Relaxed structures: BaPdSn3

In BaPdSn3, a fraction x of the Pd atoms was replaced by Cu. Every composition used one cell of 10 atoms with 2 of these sites, and the atoms and the lattice relaxed.

BaPdSn3 (Fmm2), relaxed in r2SCAN (our DFT code):
{"group": "Fmm2", "cell": {"a": 6.983, "b": 7.015, "c": 11.164}, "sites": [["Ba", "4a", 0, 0, 0.9999], ["Pd", "4a", 0, 0, 0.6506], ["Sn", "4a", 0, 0, 0.4116], ["Sn", "8b", 0.25, 0.25, 0.25]]}

BaPdSn3 (Fmm2), relaxed in PBEsol (our DFT code):
{"group": "Fmm2", "cell": {"a": 6.91, "b": 6.939, "c": 11.048}, "sites": [["Ba", "4a", 0, 0, 0.9989], ["Pd", "4a", 0, 0, 0.6507], ["Sn", "4a", 0, 0, 0.4129], ["Sn", "8b", 0.25, 0.25, 0.2498]]}

BaPdSn3 (Fmm2), relaxed in SOGGA11 (VASP):
{"group": "Fmm2", "cell": {"a": 7.058, "b": 7.087, "c": 11.367}, "sites": [["Ba", "4a", 0, 0, 0.9999], ["Pd", "4a", 0, 0, 0.6508], ["Sn", "4a", 0, 0, 0.4121], ["Sn", "8b", 0.25, 0.25, 0.2497]]}

BaPdSn3 (Fmm2), relaxed in r2SCAN+SOC (our DFT code):
{"group": "Fmm2", "cell": {"a": 6.979, "b": 7.009, "c": 11.169}, "sites": [["Ba", "4a", 0, 0, 0.9998], ["Pd", "4a", 0, 0, 0.6507], ["Sn", "4a", 0, 0, 0.4118], ["Sn", "8b", 0.25, 0.25, 0.25]]}

BaPdSn3 (Fmm2), relaxed in HSE06 (our DFT code):
{"group": "Fmm2", "cell": {"a": 6.947, "b": 6.979, "c": 11.208}, "sites": [["Ba", "4a", 0, 0, 0.9998], ["Pd", "4a", 0, 0, 0.65], ["Sn", "4a", 0, 0, 0.4121], ["Sn", "8b", 0.25, 0.25, 0.2502]]}

BaPdSn3 (Fmm2), relaxed in rev-vdW-DF2 (CP2K):
{"group": "Fmm2", "cell": {"a": 7.094, "b": 7.115, "c": 11.293}, "sites": [["Ba", "4a", 0, 0, 0.9994], ["Pd", "4a", 0, 0, 0.6509], ["Sn", "4a", 0, 0, 0.4131], ["Sn", "8b", 0.25, 0.25, 0.2494]]}

Ba2CuPdSn6 (Amm2), relaxed in PBEsol (our DFT code):
{"group": "Amm2", "cell": {"a": 6.92, "b": 6.922, "c": 10.951}, "sites": [["Ba", "2a", 0, 0, 0.0014], ["Ba", "2b", 0.5, 0, 0.4999], ["Cu", "2b", 0.5, 0, 0.8489], ["Pd", "2a", 0, 0, 0.3489], ["Sn", "2a", 0, 0, 0.5888], ["Sn", "2b", 0.5, 0, 0.0855], ["Sn", "8f", 0.2516, 0.2491, 0.7505]]}

Ba2CuPdSn6 (Amm2), relaxed in SOGGA11 (VASP):
{"group": "Amm2", "cell": {"a": 7.085, "b": 7.087, "c": 11.328}, "sites": [["Ba", "2a", 0, 0, 0.9989], ["Ba", "2b", 0.5, 0, 0.4981], ["Cu", "2b", 0.5, 0, 0.8515], ["Pd", "2a", 0, 0, 0.3491], ["Sn", "2a", 0, 0, 0.589], ["Sn", "2b", 0.5, 0, 0.0902], ["Sn", "8f", 0.2489, 0.2498, 0.2497]]}

Ba2CuPdSn6 (Amm2), relaxed in r2SCAN+SOC (our DFT code):
{"group": "Amm2", "cell": {"a": 6.984, "b": 6.991, "c": 11.098}, "sites": [["Ba", "2a", 0, 0, 0.0005], ["Ba", "2b", 0.5, 0, 0.4987], ["Cu", "2b", 0.5, 0, 0.8498], ["Pd", "2a", 0, 0, 0.3489], ["Sn", "2a", 0, 0, 0.5895], ["Sn", "2b", 0.5, 0, 0.0875], ["Sn", "8f", 0.2511, 0.2491, 0.7502]]}

Ba2CuPdSn6 (Amm2), relaxed in HSE06 (our DFT code):
{"group": "Amm2", "cell": {"a": 6.951, "b": 6.957, "c": 11.203}, "sites": [["Ba", "2a", 0, 0, 0.9997], ["Ba", "2b", 0.5, 0, 0.4978], ["Cu", "2b", 0.5, 0, 0.8526], ["Pd", "2a", 0, 0, 0.3506], ["Sn", "2a", 0, 0, 0.5888], ["Sn", "2b", 0.5, 0, 0.0887], ["Sn", "8f", 0.2499, 0.2498, 0.7494]]}

Ba2CuPdSn6 (Amm2), relaxed in rev-vdW-DF2 (CP2K):
{"group": "Amm2", "cell": {"a": 7.099, "b": 7.105, "c": 11.206}, "sites": [["Ba", "2a", 0, 0, 0.0014], ["Ba", "2b", 0.5, 0, 0.4989], ["Cu", "2b", 0.5, 0, 0.8501], ["Pd", "2a", 0, 0, 0.3481], ["Sn", "2a", 0, 0, 0.5878], ["Sn", "2b", 0.5, 0, 0.086], ["Sn", "8f", 0.2513, 0.2485, 0.7509]]}

BaCuSn3 (started in I4mm), relaxed in SOGGA11 (VASP):
{"group": "Fmm2", "cell": {"a": 7.104, "b": 7.111, "c": 11.265}, "sites": [["Ba", "4a", 0, 0, 0.9962], ["Cu", "4a", 0, 0, 0.3517], ["Sn", "4a", 0, 0, 0.5913], ["Sn", "8b", 0.25, 0.25, 0.2493]]}

BaCuSn3 (started in I4mm), relaxed in HSE06 (our DFT code):
{"group": "Fmm2", "cell": {"a": 6.962, "b": 6.966, "c": 11.141}, "sites": [["Ba", "4a", 0, 0, 0.9966], ["Cu", "4a", 0, 0, 0.3532], ["Sn", "4a", 0, 0, 0.5904], ["Sn", "8b", 0.25, 0.25, 0.2488]]}

BaCuSn3 (started in I4mm), relaxed in rev-vdW-DF2 (CP2K):
{"group": "Fmm2", "cell": {"a": 7.116, "b": 7.12, "c": 11.079}, "sites": [["Ba", "4a", 0, 0, 0.9994], ["Cu", "4a", 0, 0, 0.3484], ["Sn", "4a", 0, 0, 0.5872], ["Sn", "8b", 0.25, 0.25, 0.2514]]}
